Crystal record: Sr2ZnPbTe4 (P2/m)

Sr2ZnPbTe4 was modelled from Sr2CaPbTe4 (P2/m) by replacing Ca by Zn.

Method
Structure relaxed by r2SCAN in our DFT code. Also run on that structure: G0W0@PBEsol (VASP) and the hybrid HISS+SOC (our DFT code). Relaxed separately: PBEsol (our DFT code).

Computing times, on virtual CPUs of a shared AMD EPYC server
Method | k-points | One run
r2SCAN (our DFT code) | 4×6×4 | 84 s on 1 CPU
PBEsol (our DFT code) | 4×6×4 | 49 s on 1 CPU
r2SCAN+rVV10 (VASP) | 4×6×4 | not given
HSE06 (our DFT code) | 2×3×2 | 55 s on 1 CPU
HISS+SOC (our DFT code) | 2×3×2 | 3.7 min on 2 CPUs
G0W0@PBEsol (VASP) | 2×4×2 | not given
evGW@r2SCAN (VASP) | 2×2×2 | not given
One run is the wall time to compute the 8-atom cell from scratch, at fixed geometry with those k-points, plus any analysis of its bands, orbitals and charges, which differs between methods.

A machine-learned potential finds that this structure, once disturbed, distorts and gains at least 59 meV per atom. The G0W0@PBEsol gap is rough, as its basis and k-mesh aren't fully converged. HISS is a doubly range-separated hybrid on PBE, with exact exchange only at middle range.

Structure
The crystal is monoclinic, P2/m (No. 10), with a = 7.952 Å, b = 4.519 Å, c = 7.964 Å, β = 109.6°. Its sites are Zn 1e (1/2, 1/2, 0); Sr 1a (0, 0, 0), 1f (0, 1/2, 1/2); Te 2m (0.715, 0, 0.220), 2n (0.262, 1/2, 0.244); Pb 1g (1/2, 0, 1/2). Sr has 6 Te at 3.24 to 3.44 Å; Zn has 6 Te at 3.01 to 3.13 Å.

Properties
Property | Method and value
Band gap (eV) | r2SCAN gives 0.81, G0W0@PBEsol gives 1.20, PBEsol gives 0.44, HISS+SOC gives 1.13
Formation energy (eV/atom) | r2SCAN gives −1.096, PBEsol gives −0.892
Volume per atom (Å³) | r2SCAN gives 33.70, PBEsol gives 32.30
Bulk modulus (GPa) | PBEsol gives 42
Harmonic-mean electron mass (m_e) | r2SCAN gives 0.296, PBEsol gives 0.263
Harmonic-mean hole mass (m_e) | r2SCAN gives 0.79, PBEsol gives 0.63
Shear modulus (GPa) | PBEsol gives 14

In r2SCAN the gap is indirect; the valence edge is mainly Te p. evGW@r2SCAN tends to overestimate gaps. The self-consistent evGW@r2SCAN in the program VASP gives a band gap of 1.55 eV.

Stability
At 0 K, r2SCAN finds it unstable, with imaginary vibration at the zone centre (down to 67i cm⁻¹).